Relaxed structures: GePbCSn

The amount of Ga in GePbCSn was varied, by putting it in place of one Ge atom in cells of 28 and 16 atoms. In each cell the atoms and the lattice relaxed.

Ga substituting for Ge in GePbCSn (R3m), 14.3% Ga, relaxed in rev-vdW-DF2 (VASP):
{"group": "R3", "cell": {"a": 10.68, "c": 20.545}, "sites": [["C", "3a", 0, 0, 0.5497], ["C", "9b", 0.0476, 0.8089, 0.2172], ["C", "9b", 0.1441, 0.4298, 0.5487], ["Ga", "3a", 0, 0, 0.0509], ["Ge", "9b", 0.0499, 0.8098, 0.7202], ["Ge", "9b", 0.1439, 0.4265, 0.0536], ["Pb", "3a", 0, 0, 0.9192], ["Pb", "9b", 0.0493, 0.8101, 0.5847], ["Pb", "9b", 0.142, 0.4275, 0.9181], ["Sn", "3a", 0, 0, 0.443], ["Sn", "9b", 0.0459, 0.812, 0.1109], ["Sn", "9b", 0.1431, 0.4269, 0.4424]]}

Ga substituting for Ge in GePbCSn (R3m), 25% Ga, relaxed in rev-vdW-DF2 (VASP):
{"group": "R3m", "cell": {"a": 8.029, "c": 20.742}, "sites": [["C", "3a", 0, 0, 0.8798], ["C", "9b", 0.1682, 0.3365, 0.2125], ["Ga", "3a", 0, 0, 0.3781], ["Ge", "9b", 0.0022, 0.5011, 0.3755], ["Pb", "3a", 0, 0, 0.5083], ["Pb", "9b", 0.0002, 0.5001, 0.5108], ["Sn", "3a", 0, 0, 0.9859], ["Sn", "9b", 0.0032, 0.5016, 0.9838]]}
